Cubic ScAgCuSn from first principles

ScAgCuSn was derived from ScAgCuIn (F-43m) by replacing In by Sn.

How was it computed?
Structure relaxed by r2SCAN in our DFT code. Also run on that structure: RPA@r2SCAN (VASP). Relaxed separately: the hybrid HSE06 (our DFT code) and PBEsol (our DFT code).

Computing times, on virtual CPUs of a shared Intel Xeon server
Method | k-points | One run
r2SCAN (our DFT code) | 11×11×11 | 2 min on 1 CPU
r2SCAN (VASP) | 11×11×11 | not given
PBEsol (our DFT code) | 11×11×11 | 1.7 min on 1 CPU
r2SCAN+rVV10 (our DFT code) | 11×11×11 | 56 s on 1 CPU
HSE06 (our DFT code) | 9×9×9 | 88 s on 6 CPUs
RPA@r2SCAN (VASP) | n/a | not given
One run is the wall time to compute the 4-atom cell from scratch, at fixed geometry with those k-points, plus any analysis of its bands, orbitals and charges, which differs between methods. The RPA's time for a cell covers about twenty starts of its program, on the primitive cell and several k-meshes, which count as one run.

The RPA's numerical error is about 5 meV per atom in a crystal with a clear gap and 15 in one without, or at times three times that, so it doesn't resolve smaller differences. The Fermi velocity is from interpolated bands, which at times puts it 10 to 20% too low. HSE06 tends to make a metal's bands too wide and its moments too large, so a GGA is often nearer to measurement. The density of states is a broadened average over interpolated bands, and can be 20% or more from the value at the Fermi level itself.

Where are the atoms?
The crystal is cubic, F-43m (No. 216), with a = 6.586 Å. Its sites are Sc 4a (0, 0, 0); Cu 4c (1/4, 1/4, 1/4); Ag 4d (1/4, 1/4, 3/4); Sn 4b (0, 0, 1/2).

What is known of its stability?
At 0 K, r2SCAN finds no imaginary vibration at the zone centre, though the machine-learned potential SevenNet-l3i5 finds almost no stiffness against one strain.

What does the calculation predict?
Property | r2SCAN | HSE06 | PBEsol | RPA@r2SCAN
Formation energy (eV/atom) | −0.271 | −0.315 | −0.325 | −0.300
Volume per atom (Å³) | 17.86 | 18.06 | 17.44 | n/a
Bulk modulus (GPa) | n/a | 95 | 104 | n/a
Density of states at E_F (states/eV per atom) | 0.30 | 0.28 | 0.32 | n/a
Shear modulus (GPa) | n/a | 28 | 26 | n/a
Highest phonon at Γ (cm⁻¹) | 202 | 205 | 205 | n/a
Mean Fermi velocity (10⁵ m/s) | 7.9 | 8.6 | 7.5 | n/a

It has no band gap in r2SCAN. It has none in HSE06 either.